Relaxed structures: Ba2CaTi3O9

In Ba2CaTi3O9, every Ti atom was replaced by Zr, Sn, Hf or Pb. Each began in the structure of Ba2CaTi3O9, and the atoms and the lattice relaxed within its symmetry.

Ba2CaZr3O9 (P-3m1), unstable to distortion according to a learned potential, relaxed in PBEsol:
{"group": "P-3m1", "cell": {"a": 5.878, "c": 7.186}, "sites": [["Ba", "2d", "1/3", "2/3", 0.6708], ["Ca", "1a", 0, 0, 0], ["O", "3e", 0, 0.5, 0], ["O", "6i", 0.1649, 0.3297, 0.3292], ["Zr", "1b", 0, 0, 0.5], ["Zr", "2d", "1/3", "2/3", 0.1659]]}

Ba2CaSn3O9 (P-3m1), unstable to distortion according to a learned potential, relaxed in PBEsol:
{"group": "P-3m1", "cell": {"a": 5.787, "c": 7.066}, "sites": [["Ba", "2d", "1/3", "2/3", 0.6716], ["Ca", "1a", 0, 0, 0], ["O", "3e", 0, 0.5, 0], ["O", "6i", 0.1634, 0.3269, 0.3262], ["Sn", "1b", 0, 0, 0.5], ["Sn", "2d", "1/3", "2/3", 0.1659]]}

Ba2CaHf3O9 (P-3m1), unstable to distortion according to a learned potential, relaxed in PBEsol:
{"group": "P-3m1", "cell": {"a": 5.844, "c": 7.145}, "sites": [["Ba", "2d", "1/3", "2/3", 0.6702], ["Ca", "1a", 0, 0, 0], ["Hf", "1b", 0, 0, 0.5], ["Hf", "2d", "1/3", "2/3", 0.1657], ["O", "3e", 0, 0.5, 0], ["O", "6i", 0.1649, 0.3298, 0.3293]]}

Ba2CaPb3O9 (P-3m1), unstable to distortion according to a learned potential, relaxed in PBEsol:
{"group": "P-3m1", "cell": {"a": 6.023, "c": 7.354}, "sites": [["Ba", "2d", "1/3", "2/3", 0.6839], ["Ca", "1a", 0, 0, 0], ["O", "3e", 0, 0.5, 0], ["O", "6i", 0.1607, 0.3215, 0.3211], ["Pb", "1b", 0, 0, 0.5], ["Pb", "2d", "1/3", "2/3", 0.1685]]}

Ba2CaSn3O9 (P-3m1), held on the lattice of Ba2CaTi3O9, relaxed in r2SCAN:
{"group": "P-3m1", "cell": {"a": 5.59, "c": 6.827}, "sites": [["Ba", "2d", "1/3", "2/3", 0.6692], ["Ca", "1a", 0, 0, 0], ["O", "3e", 0, 0.5, 0], ["O", "6i", 0.1629, 0.3259, 0.3252], ["Sn", "1b", 0, 0, 0.5], ["Sn", "2d", "1/3", "2/3", 0.1654]]}

Ba2CaSn3O9 (P-3m1), held on the lattice of Ba2CaTi3O9, relaxed in PBEsol:
{"group": "P-3m1", "cell": {"a": 5.561, "c": 6.793}, "sites": [["Ba", "2d", "1/3", "2/3", 0.6696], ["Ca", "1a", 0, 0, 0], ["O", "3e", 0, 0.5, 0], ["O", "6i", 0.1627, 0.3254, 0.3248], ["Sn", "1b", 0, 0, 0.5], ["Sn", "2d", "1/3", "2/3", 0.1658]]}
